Crystal record: Pb5SSe2Te2 (C2/m)

The starting structure is that of PbSe (Fm-3m), with 2/5 of the Se replaced by Te and 1/5 of the Se replaced by S in one ordered arrangement.

How was it computed?
The geometry is from r2SCAN (our DFT code, 500 eV cutoff) under symmetry constraints. Single-point runs followed with the hybrid HSE06 (our DFT code). Values from PBEsol (our DFT code) follow a separate relaxation.

Computing times, on virtual CPUs of a shared AMD EPYC server
Method | k-points | One run
r2SCAN (our DFT code) | 6×6×2 | 87 s on 1 CPU
r2SCAN (VASP) | 6×6×2 | not given
PBEsol (our DFT code) | 6×6×2 | 66 s on 1 CPU
revTPSS (VASP) | 6×6×2 | not given
HSE06 (our DFT code) | 4×4×1 | 88 s on 1 CPU
HSEsol (our DFT code) | 4×4×1 | 88 s on 1 CPU
One run is the wall time to compute the 10-atom cell from scratch, at fixed geometry with those k-points, plus any analysis of its bands, orbitals and charges, which differs between methods. Semilocal runs correct the energies, forces and stresses of HSE06 (our DFT code) and HSEsol (our DFT code) for a coarse k-mesh, and a single run's time leaves them out.

To within 0.02 Å, the relaxed crystal has the higher symmetry R-3m. In a test of crystals so near a higher symmetry, about one in twenty had stopped over 1 meV per atom short of its minimum. Spin-orbit coupling is left out of the properties listed below, though the crystal holds Pb and Te. The formation energy's elemental references include the S8 molecule. The HSE06 k-mesh is coarse, which can put its gap about 0.1 eV off.

Where are the atoms?
data_Pb5SSe2Te2
_symmetry_space_group_name_H-M 'C2/m'
_symmetry_Int_Tables_number 12
_cell_length_a 7.69
_cell_length_b 4.44
_cell_length_c 18.286
_cell_angle_alpha 90
_cell_angle_beta 98.06
_cell_angle_gamma 90
loop_
_atom_site_label
_atom_site_fract_x
_atom_site_fract_y
_atom_site_fract_z
S1 0 0 0
Se1 0.3955 0 0.1864
Te1 0.2029 0 0.6087
Pb1 0.094 0 0.2821
Pb2 0 0.5 0.5
Pb3 0.6964 0 0.0893

What is known of its stability?
The polar vibrations of monochalcogenides of Ge, Sn or Pb are sensitive to the pseudopotential, the basis and, with a narrow gap or none, the k-mesh. Under one functional, two programs can differ on them by tens of cm⁻¹, and even on whether the cell is stable, so a difference between methods needn't come from the functional. At 0 K, PBEsol finds no imaginary vibration at the zone centre.

What does the calculation predict?
Property | r2SCAN | HSE06 | PBEsol
Band gap (eV) | 0.74 | 0.86 | 0.34
Formation energy (eV/atom) | −0.602 | n/a | −0.467
Volume per atom (Å³) | 30.91 | n/a | 29.72
Bulk modulus (GPa) | n/a | n/a | 51
Harmonic-mean hole mass (m_e) | 0.16 | 0.16 | n/a

In r2SCAN the gap is direct; the valence edge is mainly Te p and Pb s; the conduction edge is mainly Pb p.